Relaxed structures: Eu2PtCuAl4

In Eu2PtCuAl4, a fraction x of the Pt atoms was replaced by Ni. Every composition used one cell of 16 atoms with 2 of these sites, and the atoms and the lattice relaxed.

Eu2PtCuAl4 (Pm), spin-polarized, relaxed in PBEsol:
{"group": "Pm", "cell": {"a": 4.147, "b": 7.061, "c": 5.742, "beta": 111.17}, "sites": [["Al", "2c", 0.2951, 0.198, 0.5902], ["Al", "2c", 0.6176, 0.3103, 0.2352], ["Cu", "1b", 0.1769, 0.5, 0.354], ["Eu", "1a", 0.015, 0, 0.0299], ["Eu", "1b", 0.9012, 0.5, 0.8025], ["Pt", "1a", 0.7389, 0, 0.4778]]}

Eu2PtCuAl4 (Pm), spin-polarized, relaxed in r2SCAN:
{"group": "Pm", "cell": {"a": 4.164, "b": 7.14, "c": 5.902, "beta": 110.63}, "sites": [["Al", "2c", 0.2862, 0.1953, 0.5725], ["Al", "2c", 0.6261, 0.3119, 0.2523], ["Cu", "1b", 0.1792, 0.5, 0.3584], ["Eu", "1a", 0.0108, 0, 0.0209], ["Eu", "1b", 0.9055, 0.5, 0.8111], ["Pt", "1a", 0.7374, 0, 0.4749]]}

Eu4NiPtCu2Al8 (Cm), spin-polarized, relaxed in r2SCAN:
{"group": "Cm", "cell": {"a": 8.253, "b": 14.193, "c": 5.879, "beta": 110.52}, "sites": [["Al", "4b", 0.1354, 0.0951, 0.5688], ["Al", "4b", 0.1488, 0.4048, 0.5684], ["Al", "4b", 0.3129, 0.1562, 0.254], ["Al", "4b", 0.3157, 0.3477, 0.2605], ["Cu", "4b", 0.0902, 0.2501, 0.361], ["Eu", "2a", 0.0011, 0, 0.011], ["Eu", "2a", 0.0073, 0.5, 0.0193], ["Eu", "4b", 0.4533, 0.2481, 0.8132], ["Ni", "2a", 0.3686, 0.5, 0.474], ["Pt", "2a", 0.368, 0, 0.4734]]}

Eu2NiCuAl4 (Pm), spin-polarized, relaxed in PBEsol:
{"group": "Pm", "cell": {"a": 4.056, "b": 6.998, "c": 5.705, "beta": 110.82}, "sites": [["Al", "2c", 0.2894, 0.1891, 0.5788], ["Al", "2c", 0.6244, 0.3028, 0.2487], ["Cu", "1b", 0.1799, 0.5, 0.3599], ["Eu", "1a", 0.0075, 0, 0.015], ["Eu", "1b", 0.9048, 0.5, 0.8098], ["Ni", "1a", 0.7375, 0, 0.4751]]}

Eu2NiCuAl4 (Pm), spin-polarized, relaxed in r2SCAN:
{"group": "Pm", "cell": {"a": 4.084, "b": 7.06, "c": 5.851, "beta": 110.42}, "sites": [["Al", "2c", 0.2823, 0.1865, 0.5645], ["Al", "2c", 0.6313, 0.3045, 0.2626], ["Cu", "1b", 0.1818, 0.5, 0.3635], ["Eu", "1a", 0.0043, 0, 0.0088], ["Eu", "1b", 0.9079, 0.5, 0.8158], ["Ni", "1a", 0.7363, 0, 0.4726]]}
